Relaxed structures: MgAl2Si2

Films of MgAl2Si2 with (11-20) faces were cut to different thicknesses. Each has the bulk's composition, and bare surfaces. Indices refer to the conventional cell of the ordered crystal (P-3m1). The in-plane lattice was held at the bulk's, and all atoms relaxed.

The (11-20) surface of MgAl2Si2 (P-3m1), 4.1 Å film, relaxed in PBEsol (VASP):
10
Lattice="6.5886 0 0 0 7.0348 0 0 0 15.0308" pbc="T T F"
Si 4.948 1.227 6.287
Si 1.641 5.808 6.287
Al 2.453 1.077 6.731
Al 4.135 5.957 6.731
Mg 0 3.517 6.947
Mg 0 0 8.084
Al 4.135 2.44 8.299
Al 2.453 4.595 8.299
Si 1.641 2.29 8.744
Si 4.948 4.745 8.744

The (11-20) surface of MgAl2Si2 (P-3m1), 6.1 Å film, relaxed in PBEsol (VASP):
15
Lattice="6.5886 0 0 0 7.0348 0 0 0 17.0616" pbc="T T F"
Si 4.869 1.32 6.259
Si 1.719 5.715 6.259
Al 2.4 1.039 6.603
Mg 0 3.517 6.649
Al 4.189 5.996 6.603
Mg 0 0 8.531
Al 4.207 2.19 8.531
Si 1.604 2.411 8.531
Si 4.985 4.624 8.531
Al 2.381 4.844 8.531
Mg 0 3.517 10.413
Al 2.4 1.039 10.459
Al 4.189 5.996 10.459
Si 4.869 1.32 10.803
Si 1.719 5.715 10.803

The (11-20) surface of MgAl2Si2 (P-3m1), 8.1 Å film, relaxed in PBEsol (VASP):
20
Lattice="6.5886 0 0 0 7.0348 0 0 0 19.0924" pbc="T T F"
Si 4.903 1.275 6.294
Si 1.686 5.759 6.294
Al 2.438 1.058 6.646
Al 4.151 5.976 6.646
Mg 0 3.517 6.727
Mg 0 0 8.368
Al 4.175 2.315 8.478
Al 2.414 4.72 8.478
Si 1.58 2.369 8.571
Si 5.008 4.666 8.571
Si 5.008 1.148 10.522
Si 1.58 5.886 10.522
Al 2.414 1.203 10.615
Al 4.175 5.832 10.615
Mg 0 3.517 10.724
Mg 0 0 12.365
Al 4.151 2.459 12.446
Al 2.438 4.576 12.446
Si 1.686 2.242 12.798
Si 4.903 4.793 12.798
